Crystal record: Sc6InBAl4N12 (Cm)

This crystal was derived from Sc3GaAl2N6 (P3m1; itself made from AlN by substitution) by replacing 50% of the Ga by In in an ordered pattern, then replacing Ga by B.

We optimised the atoms and lattice with plane-wave r2SCAN in VASP, keeping the symmetry. We then ran G0W0@r2SCAN (VASP) on the result.

Computing times, on virtual CPUs of a shared Intel Xeon server
Method | k-points | One run
r2SCAN (VASP) | 6×4×6 | 3.5 min on 16 CPUs
HSE06 (VASP) | 3×2×3 | 15 min on 16 CPUs
G0W0@r2SCAN (VASP) | 3×2×3 | 27 min on 16 CPUs
One run is the wall time to compute the 24-atom cell from scratch, at fixed geometry with those k-points, plus any analysis of its bands, orbitals and charges, which differs between methods.

A machine-learned potential finds that this structure, once disturbed, distorts and gains at least 37 meV per atom. The G0W0@r2SCAN k-mesh misses a band edge, which was reached by a step of 0.08 eV along the r2SCAN bands.

The crystal is monoclinic (Cm). Its primitive cell in extended XYZ format, in Å:
24
Lattice="-3.32 0 0 0 5.7346 -0.0648 1.66 -2.6903 -15.586" pbc="T T T"
N -1.66 3.055 -11.116
N 0 0.078 -11.598
N 0 -1.344 -13.76
N -1.66 0.932 -13.637
N -1.66 2.837 -5.809
N 0 0.039 -5.72
N 0 3.861 -8.478
N -1.66 0.892 -8.735
N -1.66 2.971 -0.568
N 0 0.052 -0.412
N 0 3.869 -2.982
N -1.66 0.986 -2.83
Al -1.66 2.942 -2.429
Al 0 0.017 -2.326
Al -1.66 1.117 -15.533
Al -1.66 1.108 -0.051
Sc 0 -1.702 -10.506
Sc -1.66 1.052 -10.903
Sc -1.66 2.829 -7.942
Sc 0 0.054 -7.837
Sc 0 3.832 -5.137
Sc -1.66 0.97 -4.982
In -1.66 3.109 -13.285
B 0 0.013 -13.079

Property | Method and value
Band gap (eV) | r2SCAN gives 2.36, G0W0@r2SCAN gives 3.02
Formation energy (eV/atom) | r2SCAN gives −1.461
Volume per atom (Å³) | r2SCAN gives 12.39
Harmonic-mean hole mass (m_e) | r2SCAN gives 0.68

In r2SCAN the gap is indirect; the valence edge is mainly N p; the conduction edge is mainly Sc d.

At 0 K, the machine-learned potential PET-OMAD-S+D3(BJ) finds it unstable, with imaginary vibration at the zone centre (down to 457i cm⁻¹).